Crystal record: Pt6Ni5Al (C2/m)

The starting structure is a calculated one from the Alexandria database (agm006070127).

How was it computed?
PBEsol: plane-wave DFT (our DFT code), gave the structure
HSE06: hybrid DFT (our DFT code), at the PBEsol geometry
PBEsol+SOC: plane-wave DFT (VASP), at the PBEsol geometry

Computing times, on virtual CPUs of a shared AMD EPYC server
Method | k-points | One run
PBEsol (our DFT code) | 7×7×7 | 2 min on 2 CPUs
PBEsol+SOC (VASP) | 7×7×7 | not given
r2SCAN (VASP) | 7×7×7 | not given
HSE06 (our DFT code) | 7×7×7 | 2.5 min on 16 CPUs
HSE12 (our DFT code) | 7×7×7 | 3 min on 16 CPUs
PBEsol+DMFT (w2dynamics) | 8×8×8 | not given
One run is the wall time to compute the 12-atom cell from scratch, at fixed geometry with those k-points, plus any analysis of its bands, orbitals and charges, which differs between methods. DMFT's k-points and times are for primitive cells, which can have fewer atoms, and one run covers its bands and all the iterations of its loop.

HSE06 tends to make a metal's bands too wide and its moments too large, so a GGA is often nearer to measurement. The density of states is a broadened average over interpolated bands, and can be 20% or more from the value at the Fermi level itself. The spins were started parallel, and another order may lie lower. A review of the runs doubts the spin moment per atom from PBEsol+SOC (VASP), as the run may have ended in a false, metastable or unconverged electronic or spin state.

Where are the atoms?
The crystal is monoclinic (C2/m). Its primitive cell in POSCAR format:
Pt6Ni5Al
1.0
6.4697 -2.7055 0.0172
6.4697 2.7055 0.0172
-0.3196 0 4.4607
Al Ni Pt
1 5 6
Direct
0.5 0.5 0
0 0 0
0.1664 0.1664 0.6653
0.8336 0.8336 0.3347
0.3334 0.3334 0.3394
0.6666 0.6666 0.6606
0.7514 0.2486 0.5
0.2486 0.7514 0.5
0.9172 0.4162 0.1638
0.0828 0.5838 0.8362
0.5838 0.0828 0.8362
0.4162 0.9172 0.1638

What is known of its stability?
At 0 K, PBEsol finds no imaginary vibration at the zone centre.

What does the calculation predict?
Formation energy (eV/atom): PBEsol gives −0.276
Spin moment per atom (μB): PBEsol gives 0.35, HSE06 gives 0.61, PBEsol+SOC gives 0.26
Volume per atom (Å³): PBEsol gives 13.02
Bulk modulus (GPa): PBEsol gives 243
Density of states within 0.4 eV of E_F (states/eV per atom): PBEsol gives 1.32, HSE06 gives 0.29, PBEsol+SOC gives 1.37
Shear modulus (GPa): PBEsol gives 97

It has no band gap in PBEsol, and the states at the Fermi level are mainly Ni d and Pt d. It has none in HSE06 or HSE12 either. The force field EAM disagrees on the shear modulus, giving 55 GPa. Dynamical mean-field theory (PBEsol+DMFT in w2dynamics; U = 8.5 eV and J = 0.93 eV on Ni d) describes the paramagnet at 600 K. Such results depend on U and J. The paramagnet is a Fermi liquid. It has a mass enhancement of 1.7 and no large unscreened d moment.